Relaxed structures: Sc2AlN3

In Sc2AlN3, every Sc atom was replaced by Ga or Y. Each began in the structure of Sc2AlN3, and the atoms and the lattice relaxed within its symmetry.

Sc2AlN3 (P-3m1), relaxed in PBE+rVV10L (VASP):
{"group": "P-3m1", "cell": {"a": 3.098, "c": 7.535}, "sites": [["Al", "1a", 0, 0, 0], ["N", "1b", 0, 0, 0.5], ["N", "2d", "1/3", "2/3", 0.85], ["Sc", "2d", "1/3", "2/3", 0.3248]]}

Sc2AlN3 (P-3m1), relaxed in rSCAN (VASP):
{"group": "P-3m1", "cell": {"a": 3.086, "c": 7.518}, "sites": [["Al", "1a", 0, 0, 0], ["N", "1b", 0, 0, 0.5], ["N", "2d", "1/3", "2/3", 0.8507], ["Sc", "2d", "1/3", "2/3", 0.3245]]}

Ga2AlN3 (P-3m1), relaxed in PBE+rVV10L (VASP):
{"group": "P-3m1", "cell": {"a": 2.966, "c": 7.272}, "sites": [["Al", "1a", 0, 0, 0], ["Ga", "2d", "1/3", "2/3", 0.33], ["N", "1b", 0, 0, 0.5], ["N", "2d", "1/3", "2/3", 0.8427]]}

Ga2AlN3 (P-3m1), relaxed in rSCAN (VASP):
{"group": "P-3m1", "cell": {"a": 2.939, "c": 7.206}, "sites": [["Al", "1a", 0, 0, 0], ["Ga", "2d", "1/3", "2/3", 0.3299], ["N", "1b", 0, 0, 0.5], ["N", "2d", "1/3", "2/3", 0.8423]]}

Ga2AlN3 (P-3m1), relaxed in PBE (CP2K):
{"group": "P-3m1", "cell": {"a": 2.982, "c": 7.316}, "sites": [["Al", "1a", 0, 0, 0], ["Ga", "2d", "1/3", "2/3", 0.3297], ["N", "1b", 0, 0, 0.5], ["N", "2d", "1/3", "2/3", 0.8434]]}

Y2AlN3 (P-3m1), relaxed in PBE+rVV10L (VASP):
{"group": "P-3m1", "cell": {"a": 3.305, "c": 7.954}, "sites": [["Al", "1a", 0, 0, 0], ["N", "1b", 0, 0, 0.5], ["N", "2d", "1/3", "2/3", 0.8601], ["Y", "2d", "1/3", "2/3", 0.3181]]}

Y2AlN3 (P-3m1), relaxed in rSCAN (VASP):
{"group": "P-3m1", "cell": {"a": 3.293, "c": 7.953}, "sites": [["Al", "1a", 0, 0, 0], ["N", "1b", 0, 0, 0.5], ["N", "2d", "1/3", "2/3", 0.8607], ["Y", "2d", "1/3", "2/3", 0.3179]]}

Y2AlN3 (P-3m1), relaxed in PBE (CP2K):
{"group": "P-3m1", "cell": {"a": 3.322, "c": 7.997}, "sites": [["Al", "1a", 0, 0, 0], ["N", "1b", 0, 0, 0.5], ["N", "2d", "1/3", "2/3", 0.86], ["Y", "2d", "1/3", "2/3", 0.3182]]}

Ga2AlN3 (P-3m1), held on the lattice of Sc2AlN3, relaxed in PBEsol (Quantum ESPRESSO):
{"group": "P-3m1", "cell": {"a": 3.076, "c": 7.475}, "sites": [["Al", "1a", 0, 0, 0], ["Ga", "2d", "1/3", "2/3", 0.3305], ["N", "1b", 0, 0, 0.5], ["N", "2d", "1/3", "2/3", 0.8418]]}

Ga2AlN3 (P-3m1), held on the lattice of Sc2AlN3, relaxed in PBE+rVV10L (VASP):
{"group": "P-3m1", "cell": {"a": 3.098, "c": 7.535}, "sites": [["Al", "1a", 0, 0, 0], ["Ga", "2d", "1/3", "2/3", 0.3301], ["N", "1b", 0, 0, 0.5], ["N", "2d", "1/3", "2/3", 0.843]]}

Ga2AlN3 (P-3m1), held on the lattice of Sc2AlN3, relaxed in rSCAN (VASP):
{"group": "P-3m1", "cell": {"a": 3.086, "c": 7.519}, "sites": [["Al", "1a", 0, 0, 0], ["Ga", "2d", "1/3", "2/3", 0.3296], ["N", "1b", 0, 0, 0.5], ["N", "2d", "1/3", "2/3", 0.8425]]}
